Relaxed structures: IrPt2NiSi4

Biaxial strain was applied to IrPt2NiSi4 in the (010) plane. Positive strain is tensile. Indices refer to the conventional cell of the ordered crystal (Pm). The atoms and the rest of the lattice relaxed, so that the only stress is the imposed one.

IrPt2NiSi4 (Pm), -0.5% biaxial strain in the (010) plane, relaxed in PBEsol (Quantum ESPRESSO):
{"group": "Pm", "cell": {"a": 5.354, "b": 3.529, "c": 5.867, "beta": 90.45}, "sites": [["Ir", "1b", 0.9965, 0.5, 0.187], ["Ni", "1a", 0.0035, 0, 0.804], ["Pt", "1a", 0.5027, 0, 0.6983], ["Pt", "1b", 0.4984, 0.5, 0.3071], ["Si", "1a", 0.1627, 0, 0.4232], ["Si", "1a", 0.6924, 0, 0.0795], ["Si", "1b", 0.3076, 0.5, 0.9108], ["Si", "1b", 0.8362, 0.5, 0.59]]}

IrPt2NiSi4 (Pm), +0.5% biaxial strain in the (010) plane, relaxed in PBEsol (Quantum ESPRESSO):
{"group": "Pm", "cell": {"a": 5.407, "b": 3.486, "c": 5.925, "beta": 90.45}, "sites": [["Ir", "1b", 0.9973, 0.5, 0.187], ["Ni", "1a", 0.0027, 0, 0.8032], ["Pt", "1a", 0.5018, 0, 0.6993], ["Pt", "1b", 0.4993, 0.5, 0.3067], ["Si", "1a", 0.1638, 0, 0.4261], ["Si", "1a", 0.6934, 0, 0.0767], ["Si", "1b", 0.3067, 0.5, 0.9139], ["Si", "1b", 0.8351, 0.5, 0.5869]]}

IrPt2NiSi4 (Pm), +1% biaxial strain in the (010) plane, relaxed in PBEsol (Quantum ESPRESSO):
{"group": "Pm", "cell": {"a": 5.434, "b": 3.462, "c": 5.955, "beta": 90.45}, "sites": [["Ir", "1b", 0.9977, 0.5, 0.1869], ["Ni", "1a", 0.0024, 0, 0.8027], ["Pt", "1a", 0.5014, 0, 0.6998], ["Pt", "1b", 0.4996, 0.5, 0.3067], ["Si", "1a", 0.1643, 0, 0.4276], ["Si", "1a", 0.6938, 0, 0.0754], ["Si", "1b", 0.3063, 0.5, 0.9155], ["Si", "1b", 0.8345, 0.5, 0.5855]]}

IrPt2NiSi4 (Pm), +1% biaxial strain in the (010) plane, other dimensions held, relaxed in PBEsol (Quantum ESPRESSO):
{"group": "Pm", "cell": {"a": 5.434, "b": 3.508, "c": 5.955, "beta": 90.45}, "sites": [["Ir", "1b", 0.9984, 0.5, 0.1876], ["Ni", "1a", 0.0014, 0, 0.8024], ["Pt", "1a", 0.5003, 0, 0.7002], ["Pt", "1b", 0.5005, 0.5, 0.3064], ["Si", "1a", 0.1645, 0, 0.4255], ["Si", "1a", 0.6945, 0, 0.0772], ["Si", "1b", 0.3064, 0.5, 0.9141], ["Si", "1b", 0.8339, 0.5, 0.5866]]}
